Relaxed structures: Ti4CoNi3Si4

In Ti4CoNi3Si4, every Ti atom was replaced by Zr or Ta. Each began in the structure of Ti4CoNi3Si4, and the atoms and the lattice relaxed within its symmetry.

Ti4CoNi3Si4 (Pm), relaxed in MS2 (VASP):
{"group": "Pm", "cell": {"a": 6.11, "b": 3.626, "c": 6.942, "beta": 90.34}, "sites": [["Co", "1a", 0.137, 0, 0.4392], ["Ni", "1a", 0.6406, 0, 0.0611], ["Ni", "1b", 0.3589, 0.5, 0.9379], ["Ni", "1b", 0.8586, 0.5, 0.5623], ["Si", "1a", 0.268, 0, 0.1234], ["Si", "1a", 0.7687, 0, 0.3792], ["Si", "1b", 0.2317, 0.5, 0.6167], ["Si", "1b", 0.7332, 0.5, 0.8798], ["Ti", "1a", 0.0233, 0, 0.8159], ["Ti", "1a", 0.522, 0, 0.6791], ["Ti", "1b", 0.477, 0.5, 0.3206], ["Ti", "1b", 0.9812, 0.5, 0.1849]]}

Zr4CoNi3Si4 (Pm), relaxed in MS2 (VASP):
{"group": "Pm", "cell": {"a": 6.447, "b": 3.781, "c": 7.21, "beta": 90.1}, "sites": [["Co", "1a", 0.1337, 0, 0.4382], ["Ni", "1a", 0.6405, 0, 0.0608], ["Ni", "1b", 0.3586, 0.5, 0.9385], ["Ni", "1b", 0.8594, 0.5, 0.5619], ["Si", "1a", 0.2769, 0, 0.1147], ["Si", "1a", 0.7758, 0, 0.3891], ["Si", "1b", 0.2235, 0.5, 0.6052], ["Si", "1b", 0.7262, 0.5, 0.8891], ["Zr", "1a", 0.0174, 0, 0.8121], ["Zr", "1a", 0.5138, 0, 0.6859], ["Zr", "1b", 0.4852, 0.5, 0.3137], ["Zr", "1b", 0.9891, 0.5, 0.1908]]}

Ta4CoNi3Si4 (Pm), relaxed in MS2 (VASP):
{"group": "Pm", "cell": {"a": 6.148, "b": 3.646, "c": 6.988, "beta": 90.49}, "sites": [["Co", "1a", 0.14, 0, 0.5602], ["Ni", "1a", 0.6528, 0, 0.9319], ["Ni", "1b", 0.3454, 0.5, 0.0694], ["Ni", "1b", 0.8569, 0.5, 0.4372], ["Si", "1a", 0.2796, 0, 0.8802], ["Si", "1a", 0.7756, 0, 0.6199], ["Si", "1b", 0.2257, 0.5, 0.3836], ["Si", "1b", 0.7202, 0.5, 0.1171], ["Ta", "1a", 0.0204, 0, 0.1777], ["Ta", "1a", 0.522, 0, 0.3237], ["Ta", "1b", 0.4776, 0.5, 0.6764], ["Ta", "1b", 0.9838, 0.5, 0.8228]]}

Zr4CoNi3Si4 (Pm), held on the lattice of Ti4CoNi3Si4, relaxed in PBE (VASP):
{"group": "Pm", "cell": {"a": 6.154, "b": 3.661, "c": 7.014, "beta": 90.28}, "sites": [["Co", "1a", 0.142, 0, 0.4363], ["Ni", "1a", 0.6452, 0, 0.0631], ["Ni", "1b", 0.3546, 0.5, 0.9361], ["Ni", "1b", 0.8532, 0.5, 0.5642], ["Si", "1a", 0.2769, 0, 0.1163], ["Si", "1a", 0.7773, 0, 0.3864], ["Si", "1b", 0.2221, 0.5, 0.6092], ["Si", "1b", 0.7252, 0.5, 0.8863], ["Zr", "1a", 0.0186, 0, 0.8151], ["Zr", "1a", 0.5162, 0, 0.6835], ["Zr", "1b", 0.4827, 0.5, 0.3167], ["Zr", "1b", 0.9858, 0.5, 0.1868]]}

Zr4CoNi3Si4 (Pm), held on the lattice of Ti4CoNi3Si4, relaxed in MS2 (VASP):
{"group": "Pm", "cell": {"a": 6.111, "b": 3.626, "c": 6.943, "beta": 90.34}, "sites": [["Co", "1a", 0.1381, 0, 0.4371], ["Ni", "1a", 0.6421, 0, 0.0624], ["Ni", "1b", 0.3574, 0.5, 0.9366], ["Ni", "1b", 0.8562, 0.5, 0.5636], ["Si", "1a", 0.2767, 0, 0.1164], ["Si", "1a", 0.7763, 0, 0.3867], ["Si", "1b", 0.2229, 0.5, 0.6084], ["Si", "1b", 0.7259, 0.5, 0.8868], ["Zr", "1a", 0.0187, 0, 0.8149], ["Zr", "1a", 0.5159, 0, 0.6833], ["Zr", "1b", 0.4835, 0.5, 0.3163], ["Zr", "1b", 0.9863, 0.5, 0.1874]]}
